Monoclinic Sc5AsTe5 from first principles

The starting structure is a calculated one from the Alexandria database (agm006061480).

Method
The geometry is from r2SCAN (our DFT code, 500 eV cutoff) under symmetry constraints. Single-point runs followed with the hybrid HSE06 (our DFT code). Values from PBEsol (our DFT code) and the machine-learned potential PET-OMat-S follow a separate relaxation.

Computing times, on virtual CPUs of a shared Intel Xeon server
Method | k-points | One run
r2SCAN (our DFT code) | 6×6×4 | 1.7 min on 2 CPUs
r2SCAN (GPAW) | 6×6×4 | not given
PBEsol (our DFT code) | 6×6×4 | 80 s on 1 CPU
r2SCAN+SOC (our DFT code) | 6×6×4 | 87 s on 4 CPUs
HSE06 (our DFT code) | 6×6×4 | 2 min on 8 CPUs
PET-OMat-S | n/a | under 1 s on 1 CPU
One run is the wall time to compute the 11-atom cell from scratch, at fixed geometry with those k-points, plus any analysis of its bands, orbitals and charges, which differs between methods.

HSE06 tends to make a metal's bands too wide and its moments too large, so a GGA is often nearer to measurement. The density of states is a broadened average over interpolated bands, and can be 20% or more from the value at the Fermi level itself.

Structure
data_Sc5AsTe5
_symmetry_space_group_name_H-M 'C2/m'
_symmetry_Int_Tables_number 12
_cell_length_a 12.937
_cell_length_b 5.806
_cell_length_c 8.164
_cell_angle_alpha 90
_cell_angle_beta 108.66
_cell_angle_gamma 90
loop_
_atom_site_label
_atom_site_fract_x
_atom_site_fract_y
_atom_site_fract_z
Sc1 0 0 0
Sc2 0.3442 0 0.1587
Sc3 0.6538 0 0.3142
As1 0 0.5 0
Te1 0 0.5 0.5
Te2 0.1654 0 0.8276
Te3 0.1718 0 0.3348

Properties
Property | r2SCAN | HSE06 | PBEsol | PET-OMat-S
Formation energy (eV/atom) | −1.459 | n/a | −1.282 | −1.244
Volume per atom (Å³) | 26.41 | n/a | 25.17 | 26.48
Bulk modulus (GPa) | n/a | n/a | 60 | 54
Density of states within 0.4 eV of E_F (states/eV per atom) | 0.40 | 0.33 | 0.39 | n/a
Shear modulus (GPa) | n/a | n/a | 39 | 35
Debye temperature from elasticity (K) | n/a | n/a | 297 | 282
Highest phonon at Γ (cm⁻¹) | n/a | n/a | 249 | 234

It has no band gap in r2SCAN, and the states at the Fermi level are mainly Sc d. It has none in HSE06 either.

Stability
At 0 K, PBEsol finds no imaginary vibration at the zone centre.